Relaxed structures: ThIr2

In ThIr2, every Ir atom was replaced by Ni, Ru or Pt. Each began in the structure of ThIr2, and the atoms and the lattice relaxed within its symmetry.

ThIr2 (Fd-3m), relaxed in LDA (VASP):
{"group": "Fd-3m", "origin": 2, "cell": {"a": 7.597}, "sites": [["Ir", "16c", 0, 0, 0], ["Th", "8b", 0.125, 0.125, 0.625]]}

ThIr2 (Fd-3m), relaxed in r2SCAN+rVV10 (our DFT code):
{"group": "Fd-3m", "origin": 2, "cell": {"a": 7.648}, "sites": [["Ir", "16c", 0, 0, 0], ["Th", "8b", 0.125, 0.125, 0.625]]}

ThNi2 (Fd-3m), relaxed in LDA (VASP):
{"group": "Fd-3m", "origin": 2, "cell": {"a": 7.155}, "sites": [["Ni", "16c", 0, 0, 0], ["Th", "8b", 0.125, 0.125, 0.625]]}

ThNi2 (Fd-3m), relaxed in r2SCAN+rVV10 (our DFT code):
{"group": "Fd-3m", "origin": 2, "cell": {"a": 7.244}, "sites": [["Ni", "16c", 0, 0, 0], ["Th", "8b", 0.125, 0.125, 0.625]]}

ThRu2 (Fd-3m), relaxed in r2SCAN (our DFT code):
{"group": "Fd-3m", "origin": 2, "cell": {"a": 7.634}, "sites": [["Ru", "16c", 0, 0, 0], ["Th", "8b", 0.125, 0.125, 0.625]]}

ThRu2 (Fd-3m), relaxed in LDA (VASP):
{"group": "Fd-3m", "origin": 2, "cell": {"a": 7.528}, "sites": [["Ru", "16c", 0, 0, 0], ["Th", "8b", 0.125, 0.125, 0.625]]}

ThRu2 (Fd-3m), relaxed in r2SCAN+rVV10 (our DFT code):
{"group": "Fd-3m", "origin": 2, "cell": {"a": 7.607}, "sites": [["Ru", "16c", 0, 0, 0], ["Th", "8b", 0.125, 0.125, 0.625]]}

ThPt2 (Fd-3m), relaxed in PBEsol (our DFT code):
{"group": "Fd-3m", "origin": 2, "cell": {"a": 7.734}, "sites": [["Pt", "16c", 0, 0, 0], ["Th", "8b", 0.125, 0.125, 0.625]]}

ThPt2 (Fd-3m), relaxed in LDA (VASP):
{"group": "Fd-3m", "origin": 2, "cell": {"a": 7.703}, "sites": [["Pt", "16c", 0, 0, 0], ["Th", "8b", 0.125, 0.125, 0.625]]}

ThPt2 (Fd-3m), relaxed in r2SCAN+rVV10 (our DFT code):
{"group": "Fd-3m", "origin": 2, "cell": {"a": 7.769}, "sites": [["Pt", "16c", 0, 0, 0], ["Th", "8b", 0.125, 0.125, 0.625]]}

ThPt2 (Fd-3m), held on the lattice of ThIr2, relaxed in r2SCAN (our DFT code):
{"group": "Fd-3m", "origin": 2, "cell": {"a": 7.675}, "sites": [["Pt", "16c", 0, 0, 0], ["Th", "8b", 0.125, 0.125, 0.625]]}

ThPt2 (Fd-3m), held on the lattice of ThIr2, relaxed in PBEsol (our DFT code):
{"group": "Fd-3m", "origin": 2, "cell": {"a": 7.619}, "sites": [["Pt", "16c", 0, 0, 0], ["Th", "8b", 0.125, 0.125, 0.625]]}

ThPt2 (Fd-3m), held on the lattice of ThIr2, relaxed in LDA (VASP):
{"group": "Fd-3m", "origin": 2, "cell": {"a": 7.597}, "sites": [["Pt", "16c", 0, 0, 0], ["Th", "8b", 0.125, 0.125, 0.625]]}

ThPt2 (Fd-3m), held on the lattice of ThIr2, relaxed in r2SCAN+rVV10 (our DFT code):
{"group": "Fd-3m", "origin": 2, "cell": {"a": 7.648}, "sites": [["Pt", "16c", 0, 0, 0], ["Th", "8b", 0.125, 0.125, 0.625]]}
